Crystal record: TiMo3V2N6 (P3m1)

This crystal was modelled from HfMo3Cr2N6 (P3m1; itself made from MoN by substitution) by replacing Cr by V, then replacing Hf by Ti.

How was it computed?
We optimised the atoms and lattice with plane-wave r2SCAN in VASP, keeping the symmetry. For comparison we relaxed it with PBEsol (Quantum ESPRESSO), the machine-learned potential PET-OMat-S and vdW-DF2 (VASP).

Computing times, on virtual CPUs of a shared Intel Xeon server
Method | k-points | One run
r2SCAN (VASP) | 13×13×2 | not given
r2SCAN (GPAW) | 13×13×2 | 4.5 min on 8 CPUs
PBEsol (Quantum ESPRESSO) | 13×13×2 | not given
vdW-DF2 (VASP) | 13×13×2 | not given
r2SCAN+rVV10 (VASP) | 13×13×2 | not given
PET-OMat-S | n/a | under 1 s on 1 CPU
PBEsol+DMFT (w2dynamics) | 16×16×2 | not given
One run is the wall time to compute the 12-atom cell from scratch, at fixed geometry with those k-points, plus any analysis of its bands, orbitals and charges, which differs between methods. DMFT's k-points and times are for primitive cells, which can have fewer atoms, and one run covers its bands and all the iterations of its loop.

vdW-DF2 is the second nonlocal van der Waals functional, made for molecules. The density of states is a broadened average over interpolated bands, and can be 20% or more from the value at the Fermi level itself. The k-mesh alone can make changes of about 3% in the density of states, so its trend here is hardly resolved.

What does the calculation predict?
Property | Method and value
Formation energy (eV/atom) | r2SCAN gives −0.969, PBEsol gives −1.040, PET-OMat-S gives −0.865, vdW-DF2 gives −0.747
Volume per atom (Å³) | r2SCAN gives 9.50, PBEsol gives 9.27, PET-OMat-S gives 9.58, vdW-DF2 gives 10.22
Bulk modulus (GPa) | PET-OMat-S gives 320
Density of states within 0.4 eV of E_F (states/eV per atom) | r2SCAN gives 0.46, PBEsol gives 0.45, vdW-DF2 gives 0.56

It has no band gap in r2SCAN, and the states at the Fermi level are mainly V d and Mo d. Dynamical mean-field theory (PBEsol+DMFT in w2dynamics; U = 3.7 eV and J = 0.53 eV on Mo d; U = 4.6 eV and J = 0.57 eV on Ti d; U = 5.8 eV and J = 0.64 eV on V d; a static U of 6 eV on N p) describes the paramagnet at 600 K. Such results depend on U and J, and some true Mott insulators stay metals. The paramagnet is a Fermi liquid. It has a mass enhancement of 1.4 and no large unscreened d moment.

What is known of its stability?
At 0 K, PET-OMat-S finds it unstable, with imaginary vibration in a supercell of 48 atoms (down to 76i cm⁻¹).

Where are the atoms?
The crystal is trigonal (P3m1). Its primitive cell in extended XYZ format, in Å:
12
Lattice="2.8275 0 0 -1.4137 2.4486 0 0 0 16.4592" pbc="T T T"
N 1.414 0.816 1.509
N 0 1.632 4.207
N 1.414 0.816 6.754
N 0 1.632 9.653
N 1.414 0.816 12.185
N 0 1.632 15.069
V 0 0 5.48
V 0 0 10.93
Mo 0 0 0.054
Mo 0 0 8.203
Mo 0 0 13.654
Ti 0 0 2.829